Relaxed structures: NbN

A uniaxial stress strained NbN along [0001]. Positive strain is tensile. The atoms and the rest of the lattice relaxed, so that the only stress is the imposed one.

NbN (P-6m2), -1% uniaxial strain along [0001], relaxed in LDA:
{"group": "P-6m2", "cell": {"a": 2.925, "c": 2.811}, "sites": [["N", "1a", 0, 0, 0], ["Nb", "1d", "1/3", "2/3", 0.5]]}

NbN (P-6m2), -0.5% uniaxial strain along [0001], relaxed in LDA:
{"group": "P-6m2", "cell": {"a": 2.922, "c": 2.826}, "sites": [["N", "1a", 0, 0, 0], ["Nb", "1d", "1/3", "2/3", 0.5]]}

NbN (P-6m2), +0.5% uniaxial strain along [0001], relaxed in LDA:
{"group": "P-6m2", "cell": {"a": 2.917, "c": 2.854}, "sites": [["N", "1a", 0, 0, 0], ["Nb", "1d", "1/3", "2/3", 0.5]]}

NbN (P-6m2), +1% uniaxial strain along [0001], relaxed in LDA:
{"group": "P-6m2", "cell": {"a": 2.914, "c": 2.868}, "sites": [["N", "1a", 0, 0, 0], ["Nb", "1d", "1/3", "2/3", 0.5]]}

NbN (P-6m2), +1% uniaxial strain along [0001], other dimensions held, relaxed in LDA:
{"group": "P-6m2", "cell": {"a": 2.919, "c": 2.868}, "sites": [["N", "1a", 0, 0, 0], ["Nb", "1d", "1/3", "2/3", 0.5]]}
